Crystal record: TaMoRe2Se4S4 (Pm)

TaMoRe2Se4S4 was built from TaMoRe2S8 (Pmm2; itself made from MoS2 by substitution) by replacing 50% of the S by Se in an ordered pattern.

Structure relaxed by PBE+D3(BJ) in a DFT program.

Computing times, on virtual CPUs of a shared Intel Xeon (Granite Rapids) server
Method | k-points | One run
PBE+D3(BJ) | 10×3×6 | 4.9 min on 1 CPU
r2SCAN | 10×3×6 | 4.5 min on 1 CPU
One run is the wall time to compute the 12-atom cell from scratch, at fixed geometry with those k-points, plus any analysis of its bands, orbitals and charges, which differs between methods.

A machine-learned potential finds that this structure, once disturbed, distorts and gains at least 8 meV per atom. The density of states is a broadened average over interpolated bands, and can be 20% or more from the value at the Fermi level itself. The formation energy's elemental references include the S8 molecule. The k-mesh alone can make changes of about 3% in the density of states, so its trend here is hardly resolved.

Property | PBE+D3(BJ)
Formation energy (eV/atom) | −0.631
Volume per atom (Å³) | 18.58
Density of states within 0.4 eV of E_F (states/eV per atom) | 0.41

It has no band gap in PBE+D3(BJ).

The crystal is monoclinic (Pm). Its primitive cell in POSCAR format:
TaMoRe2Se4S4
1.0
0 3.19 0
0.1071 0 12.2372
5.7112 0 0.0516
S Se Mo Ta Re
4 4 1 1 2
Direct
0 0.1102 0.3316
0.5 0.6269 0.1653
0 0.3768 0.6814
0.5 0.867 0.8263
0.5 0.3571 0.176
0 0.8716 0.3387
0.5 0.1498 0.8125
0 0.64 0.6728
0.5 0.5003 0.8445
0 0.5002 0.3408
0.5 0.0006 0.1168
0 0.9994 0.6932